Relaxed structures: CoBiS

Biaxial strain was applied to CoBiS in the (010) plane. Positive strain is tensile. Indices refer to the conventional cell of the ordered crystal (Pmn21). The atoms and the rest of the lattice relaxed, so that the only stress is the imposed one.

CoBiS (Pmn21), relaxed in rev-vdW-DF2 (VASP):
{"group": "Pmn2_1", "cell": {"a": 3.65, "b": 5.017, "c": 5.96}, "sites": [["Bi", "2a", 0, 0.0313, 0.9959], ["Co", "2a", 0, 0.3054, 0.3645], ["S", "2a", 0, 0.4623, 0.7185]]}

CoBiS (Pmn21), relaxed in r2SCAN+SOC (our DFT code):
{"group": "Pmn2_1", "cell": {"a": 3.683, "b": 4.992, "c": 5.96}, "sites": [["Bi", "2a", 0, 0.0278, 0.9955], ["Co", "2a", 0, 0.2996, 0.3628], ["S", "2a", 0, 0.4603, 0.7206]]}

CoBiS (Pmn21), relaxed in r2SCAN-L (VASP):
{"group": "Pmn2_1", "cell": {"a": 3.698, "b": 5.003, "c": 5.985}, "sites": [["Bi", "2a", 0, 0.0298, 0.995], ["Co", "2a", 0, 0.2995, 0.3632], ["S", "2a", 0, 0.4587, 0.7207]]}

CoBiS (Pmn21), +0.75% biaxial strain in the (010) plane, relaxed in r2SCAN (our DFT code):
{"group": "Pmn2_1", "cell": {"a": 3.715, "b": 4.95, "c": 5.999}, "sites": [["Bi", "2a", 0, 0.0282, 0.9952], ["Co", "2a", 0, 0.2976, 0.3628], ["S", "2a", 0, 0.4587, 0.7208]]}

CoBiS (Pmn21), +0.75% biaxial strain in the (010) plane, relaxed in PBEsol (our DFT code):
{"group": "Pmn2_1", "cell": {"a": 3.64, "b": 4.929, "c": 5.935}, "sites": [["Bi", "2a", 0, 0.0304, 0.9964], ["Co", "2a", 0, 0.3074, 0.3649], ["S", "2a", 0, 0.4643, 0.7177]]}

CoBiS (Pmn21), +0.75% biaxial strain in the (010) plane, relaxed in r2SCAN+SOC (our DFT code):
{"group": "Pmn2_1", "cell": {"a": 3.711, "b": 4.963, "c": 6.004}, "sites": [["Bi", "2a", 0, 0.0272, 0.9958], ["Co", "2a", 0, 0.2988, 0.3628], ["S", "2a", 0, 0.4604, 0.7203]]}

CoBiS (Pmn21), +0.75% biaxial strain in the (010) plane, relaxed in r2SCAN-L (VASP):
{"group": "Pmn2_1", "cell": {"a": 3.725, "b": 4.972, "c": 6.03}, "sites": [["Bi", "2a", 0, 0.0291, 0.9954], ["Co", "2a", 0, 0.2989, 0.3631], ["S", "2a", 0, 0.4587, 0.7204]]}

CoBiS (Pmn21), +0.75% biaxial strain in the (010) plane, relaxed in HSE06 (our DFT code):
{"group": "Pmn2_1", "cell": {"a": 3.733, "b": 4.898, "c": 5.994}, "sites": [["Bi", "2a", 0, 0.0276, 0.9934], ["Co", "2a", 0, 0.295, 0.3613], ["S", "2a", 0, 0.4558, 0.7242]]}

CoBiS (Pmn21), +1.5% biaxial strain in the (010) plane, relaxed in r2SCAN (our DFT code):
{"group": "Pmn2_1", "cell": {"a": 3.743, "b": 4.922, "c": 6.044}, "sites": [["Bi", "2a", 0, 0.0275, 0.9955], ["Co", "2a", 0, 0.2969, 0.3627], ["S", "2a", 0, 0.4588, 0.7206]]}

CoBiS (Pmn21), +1.5% biaxial strain in the (010) plane, relaxed in PBEsol (our DFT code):
{"group": "Pmn2_1", "cell": {"a": 3.667, "b": 4.894, "c": 5.979}, "sites": [["Bi", "2a", 0, 0.0295, 0.9969], ["Co", "2a", 0, 0.307, 0.3648], ["S", "2a", 0, 0.4644, 0.7172]]}

CoBiS (Pmn21), +1.5% biaxial strain in the (010) plane, relaxed in r2SCAN+SOC (our DFT code):
{"group": "Pmn2_1", "cell": {"a": 3.739, "b": 4.934, "c": 6.048}, "sites": [["Bi", "2a", 0, 0.0265, 0.9961], ["Co", "2a", 0, 0.2981, 0.3627], ["S", "2a", 0, 0.4605, 0.7201]]}

CoBiS (Pmn21), +1.5% biaxial strain in the (010) plane, relaxed in r2SCAN-L (VASP):
{"group": "Pmn2_1", "cell": {"a": 3.753, "b": 4.94, "c": 6.075}, "sites": [["Bi", "2a", 0, 0.0283, 0.9957], ["Co", "2a", 0, 0.2983, 0.363], ["S", "2a", 0, 0.4587, 0.7202]]}

CoBiS (Pmn21), +1.5% biaxial strain in the (010) plane, relaxed in HSE06 (our DFT code):
{"group": "Pmn2_1", "cell": {"a": 3.76, "b": 4.875, "c": 6.039}, "sites": [["Bi", "2a", 0, 0.0272, 0.9937], ["Co", "2a", 0, 0.2946, 0.3612], ["S", "2a", 0, 0.456, 0.724]]}

CoBiS (Pmn21), +2.25% biaxial strain in the (010) plane, relaxed in r2SCAN (our DFT code):
{"group": "Pmn2_1", "cell": {"a": 3.77, "b": 4.894, "c": 6.089}, "sites": [["Bi", "2a", 0, 0.0269, 0.9958], ["Co", "2a", 0, 0.2963, 0.3626], ["S", "2a", 0, 0.4589, 0.7205]]}

CoBiS (Pmn21), +2.25% biaxial strain in the (010) plane, relaxed in PBEsol (our DFT code):
{"group": "Pmn2_1", "cell": {"a": 3.695, "b": 4.86, "c": 6.024}, "sites": [["Bi", "2a", 0, 0.0286, 0.9975], ["Co", "2a", 0, 0.3068, 0.3647], ["S", "2a", 0, 0.4645, 0.7167]]}

CoBiS (Pmn21), +2.25% biaxial strain in the (010) plane, relaxed in rev-vdW-DF2 (VASP):
{"group": "Pmn2_1", "cell": {"a": 3.732, "b": 4.915, "c": 6.094}, "sites": [["Bi", "2a", 0, 0.0287, 0.9975], ["Co", "2a", 0, 0.3039, 0.3643], ["S", "2a", 0, 0.4623, 0.7171]]}

CoBiS (Pmn21), +2.25% biaxial strain in the (010) plane, relaxed in r2SCAN+SOC (our DFT code):
{"group": "Pmn2_1", "cell": {"a": 3.767, "b": 4.907, "c": 6.093}, "sites": [["Bi", "2a", 0, 0.0258, 0.9964], ["Co", "2a", 0, 0.2974, 0.3626], ["S", "2a", 0, 0.4606, 0.72]]}

CoBiS (Pmn21), +2.25% biaxial strain in the (010) plane, relaxed in r2SCAN-L (VASP):
{"group": "Pmn2_1", "cell": {"a": 3.781, "b": 4.91, "c": 6.12}, "sites": [["Bi", "2a", 0, 0.0277, 0.996], ["Co", "2a", 0, 0.2976, 0.3629], ["S", "2a", 0, 0.4589, 0.72]]}

CoBiS (Pmn21), +2.25% biaxial strain in the (010) plane, relaxed in HSE06 (our DFT code):
{"group": "Pmn2_1", "cell": {"a": 3.788, "b": 4.852, "c": 6.084}, "sites": [["Bi", "2a", 0, 0.0267, 0.9939], ["Co", "2a", 0, 0.2942, 0.3612], ["S", "2a", 0, 0.4562, 0.7238]]}

CoBiS (Pmn21), +2.25% biaxial strain in the (010) plane, other dimensions held, relaxed in r2SCAN (our DFT code):
{"group": "Pmn2_1", "cell": {"a": 3.77, "b": 4.98, "c": 6.089}, "sites": [["Bi", "2a", 0, 0.0276, 0.9949], ["Co", "2a", 0, 0.2957, 0.3628], ["S", "2a", 0, 0.458, 0.7212]]}

CoBiS (Pmn21), +2.25% biaxial strain in the (010) plane, other dimensions held, relaxed in PBEsol (our DFT code):
{"group": "Pmn2_1", "cell": {"a": 3.695, "b": 4.965, "c": 6.024}, "sites": [["Bi", "2a", 0, 0.0295, 0.9962], ["Co", "2a", 0, 0.3065, 0.3652], ["S", "2a", 0, 0.4642, 0.7175]]}

CoBiS (Pmn21), +2.25% biaxial strain in the (010) plane, other dimensions held, relaxed in r2SCAN+SOC (our DFT code):
{"group": "Pmn2_1", "cell": {"a": 3.767, "b": 4.992, "c": 6.093}, "sites": [["Bi", "2a", 0, 0.0263, 0.9955], ["Co", "2a", 0, 0.2971, 0.3628], ["S", "2a", 0, 0.4599, 0.7206]]}

CoBiS (Pmn21), +2.25% biaxial strain in the (010) plane, other dimensions held, relaxed in r2SCAN-L (VASP):
{"group": "Pmn2_1", "cell": {"a": 3.781, "b": 5.004, "c": 6.12}, "sites": [["Bi", "2a", 0, 0.0285, 0.995], ["Co", "2a", 0, 0.2969, 0.3632], ["S", "2a", 0, 0.458, 0.7207]]}

CoBiS (Pmn21), +2.25% biaxial strain in the (010) plane, other dimensions held, relaxed in HSE06 (our DFT code):
{"group": "Pmn2_1", "cell": {"a": 3.788, "b": 4.922, "c": 6.084}, "sites": [["Bi", "2a", 0, 0.0274, 0.993], ["Co", "2a", 0, 0.2935, 0.3613], ["S", "2a", 0, 0.4551, 0.7246]]}
